Relaxed structures: Pb4SnS5

Shear strain was applied to Pb4SnS5 between [100] and [001]. The strain is the decrease of the right angle between them, in hundredths of a radian. Indices refer to the conventional cell of the ordered crystal (Immm). On the cubic axes of the simpler crystal in which Sn and Pb aren't told apart, [001] is of the type <110> and [100] is of the type <110>. Only the atoms relaxed in the strained cells.

Pb4SnS5 (Immm), relaxed in LDA (VASP):
{"group": "Immm", "cell": {"a": 4.114, "b": 5.823, "c": 20.582}, "sites": [["Pb", "4i", 0, 0, 0.1986], ["Pb", "4i", 0, 0, 0.4002], ["S", "2d", 0, 0.5, 0], ["S", "4j", 0, 0.5, 0.2011], ["S", "4j", 0, 0.5, 0.4037], ["Sn", "2a", 0, 0, 0]]}

Pb4SnS5 (Immm), +2.25% shear strain between [100] and [001], relaxed in r2SCAN (VASP):
{"group": "C2/m", "cell": {"a": 21.343, "b": 5.946, "c": 4.202, "beta": 100.06}, "sites": [["Pb", "4i", 0.0995, 0.5, 0.5987], ["Pb", "4i", 0.1988, 0, 0.1994], ["S", "2b", 0, 0.5, 0], ["S", "4i", 0.0965, 0, 0.5967], ["S", "4i", 0.201, 0.5, 0.2009], ["Sn", "2a", 0, 0, 0]]}

Pb4SnS5 (Immm), +2.25% shear strain between [100] and [001], relaxed in LDA (VASP):
{"group": "C2/m", "cell": {"a": 20.899, "b": 5.823, "c": 4.115, "beta": 100.06}, "sites": [["Pb", "4i", 0.0998, 0.5, 0.5992], ["Pb", "4i", 0.1986, 0, 0.199], ["S", "2b", 0, 0.5, 0], ["S", "4i", 0.0963, 0, 0.5965], ["S", "4i", 0.2011, 0.5, 0.2008], ["Sn", "2a", 0, 0, 0]]}

Pb4SnS5 (Immm), +4.5% shear strain between [100] and [001], relaxed in r2SCAN (VASP):
{"group": "C2/m", "cell": {"a": 21.254, "b": 5.946, "c": 4.203, "beta": 98.82}, "sites": [["Pb", "4i", 0.0995, 0.5, 0.5978], ["Pb", "4i", 0.1989, 0, 0.2002], ["S", "2b", 0, 0.5, 0], ["S", "4i", 0.0965, 0, 0.5968], ["S", "4i", 0.201, 0.5, 0.2009], ["Sn", "2a", 0, 0, 0]]}

Pb4SnS5 (Immm), +4.5% shear strain between [100] and [001], relaxed in LDA (VASP):
{"group": "C2/m", "cell": {"a": 20.812, "b": 5.823, "c": 4.115, "beta": 98.82}, "sites": [["Pb", "4i", 0.0998, 0.5, 0.5985], ["Pb", "4i", 0.1986, 0, 0.1994], ["S", "2b", 0, 0.5, 0], ["S", "4i", 0.0963, 0, 0.5965], ["S", "4i", 0.2011, 0.5, 0.2008], ["Sn", "2a", 0, 0, 0]]}

Pb4SnS5 (Immm), +6.75% shear strain between [100] and [001], relaxed in r2SCAN (VASP):
{"group": "C2/m", "cell": {"a": 21.167, "b": 5.946, "c": 4.204, "beta": 97.56}, "sites": [["Pb", "4i", 0.0994, 0.5, 0.5965], ["Pb", "4i", 0.1989, 0, 0.2012], ["S", "2b", 0, 0.5, 0], ["S", "4i", 0.0964, 0, 0.5967], ["S", "4i", 0.2011, 0.5, 0.2011], ["Sn", "2a", 0, 0, 0]]}

Pb4SnS5 (Immm), +6.75% shear strain between [100] and [001], relaxed in LDA (VASP):
{"group": "C2/m", "cell": {"a": 20.727, "b": 5.823, "c": 4.117, "beta": 97.56}, "sites": [["Pb", "4i", 0.0997, 0.5, 0.5976], ["Pb", "4i", 0.1986, 0, 0.2], ["S", "2b", 0, 0.5, 0], ["S", "4i", 0.0962, 0, 0.5963], ["S", "4i", 0.2012, 0.5, 0.2008], ["Sn", "2a", 0, 0, 0]]}
